K2Sb2HfS6 (P-3)

K2Sb2HfS6 was built from K2As2HfS6 (P-3; itself made from K2As2SnS6 by substitution) by replacing As by Sb.

How was it computed?
We optimised the atoms and lattice with plane-wave PBEsol in our DFT code, keeping the symmetry. We then ran the hybrid HSE06@PBE (GPAW) on the result. For comparison we relaxed it with the machine-learned potential MACE-MPA-0.

The HSE06@PBE k-mesh misses a band edge, which was reached by a step of 0.21 eV along the PBEsol bands. The formation energy's elemental references include the S8 molecule. A static permittivity above about 25 can be sensitive to the pseudopotential for Hf. Programs then differ by 10 to 40%, and two that agree can share an error.

What does the calculation predict?
Property | PBEsol | HSE06@PBE | MACE-MPA-0
Band gap (eV) | 1.79 | 2.63 | n/a
Formation energy (eV/atom) | −0.998 | n/a | −0.959
Volume per atom (Å³) | 26.34 | n/a | 27.99
Mean static permittivity | 25.3 | n/a | n/a

In PBEsol the gap is direct; the valence edge is mainly S p; the conduction edge is mainly Hf d and Sb p.

What is known of its stability?
At 0 K, PBEsol finds no imaginary vibration at the zone centre.

Where are the atoms?
The crystal is trigonal (P-3). Its primitive cell in extended XYZ format, in Å:
11
Lattice="6.7624 0 0 -3.3812 5.8564 0 0 0 7.3164" pbc="T T T"
S -1.317 5.599 1.471
S 4.191 3.94 5.845
S 4.698 0.257 5.845
S 1.255 1.659 5.845
S 2.126 4.197 1.471
S -0.809 1.916 1.471
K 0 3.904 3.893
K 3.381 1.952 3.424
Sb 0 3.904 0.1
Sb 3.381 1.952 7.217
Hf 0 0 0

Computing times, on virtual CPUs of a shared Intel Xeon (Granite Rapids) server
Method | k-points | One run
PBEsol (our DFT code) | 5×5×4 | 80 s on 1 CPU
HSE06@PBE (GPAW) | 3×3×2 | not given
MACE-MPA-0 | n/a | under 1 s on 1 CPU
One run is the wall time to compute the 11-atom cell from scratch, at fixed geometry with those k-points, plus any analysis of its bands, orbitals and charges, which differs between methods.